Relaxed structures: ZrO2

A uniaxial stress strained ZrO2 along [001]. Positive strain is tensile. The atoms and the rest of the lattice relaxed, so that the only stress is the imposed one.

ZrO2 (I41/amd), -0.75% uniaxial strain along [001], relaxed in PBEsol (VASP):
{"group": "I4_1/amd", "origin": 2, "cell": {"a": 4.011, "c": 10.581}, "sites": [["O", "8e", 0, 0.25, 0.1728], ["Zr", "4b", 0, 0.25, 0.375]]}

ZrO2 (I41/amd), -2.25% uniaxial strain along [001], relaxed in PBEsol (VASP):
{"group": "I4_1/amd", "origin": 2, "cell": {"a": 4.03, "c": 10.421}, "sites": [["O", "8e", 0, 0.25, 0.1709], ["Zr", "4b", 0, 0.25, 0.375]]}

ZrO2 (I41/amd), -2.25% uniaxial strain along [001], other dimensions held, relaxed in PBEsol (VASP):
{"group": "I4_1/amd", "origin": 2, "cell": {"a": 4.001, "c": 10.421}, "sites": [["O", "8e", 0, 0.25, 0.0789], ["Zr", "4a", 0, 0.25, 0.875]]}
